Crystal record: SnZr3STe7 (P3m1)

SnZr3STe7 was derived from HfZr3STe7 (P3m1; itself made from ZrTe2 by substitution) by replacing Hf by Sn.

The geometry is from r2SCAN+rVV10 (our DFT code, 500 eV cutoff) under symmetry constraints. Single-point runs followed with the hybrid HSE06 (our DFT code). Values from rVV10 (our DFT code) follow a separate relaxation.

Computing times, on virtual CPUs of a shared AMD EPYC server
Method | k-points | One run
r2SCAN+rVV10 (our DFT code) | 9×9×1 | 74 s on 2 CPUs
rVV10 (our DFT code) | 9×9×1 | 48 s on 1 CPU
r2SCAN (GPAW) | 9×9×1 | not given
SCAN+rVV10 (VASP) | 9×9×1 | not given
HSE06 (our DFT code) | 9×9×1 | 4.7 min on 6 CPUs
HISS+SOC (our DFT code) | 9×9×1 | 7.9 min on 16 CPUs
One run is the wall time to compute the 12-atom cell from scratch, at fixed geometry with those k-points, plus any analysis of its bands, orbitals and charges, which differs between methods.

The formation energy's elemental references include the S8 molecule. HSE06 tends to make a metal's bands too wide and its moments too large, so a GGA is often nearer to measurement. The density of states is a broadened average over interpolated bands, and can be 20% or more from the value at the Fermi level itself.

The crystal is trigonal, P3m1 (No. 156), with a = 3.977 Å, c = 26.703 Å. Its sites are S 1c (2/3, 1/3, 0.6908); Zr 1a (0, 0, 0.2529), 1a (0, 0, 0.5062), 1a (0, 0, 0.7359); Te 1c (2/3, 1/3, 0.1864), 1b (1/3, 2/3, 0.0642), 1c (2/3, 1/3, 0.4397), 1b (1/3, 2/3, 0.3195), 1b (1/3, 2/3, 0.5728), 1c (2/3, 1/3, 0.9298), 1b (1/3, 2/3, 0.8049); Sn 1a (0, 0, 0.9970).

At 0 K, r2SCAN+rVV10 finds no imaginary vibration at the zone centre.

Property | r2SCAN+rVV10 | HSE06 | rVV10
Formation energy (eV/atom) | −0.920 | n/a | −0.737
Volume per atom (Å³) | 30.48 | n/a | 31.08
Bulk modulus (GPa) | n/a | n/a | 29
Density of states within 0.4 eV of E_F (states/eV per atom) | 0.26 | 0.17 | 0.40
Shear modulus (GPa) | n/a | n/a | 14

It has no band gap in r2SCAN+rVV10, and the states at the Fermi level are mainly Te p and Zr d. It has none in HSE06 or HISS+SOC either. LDA in the program VASP disagrees on the volume per atom, giving 27.72 Å³.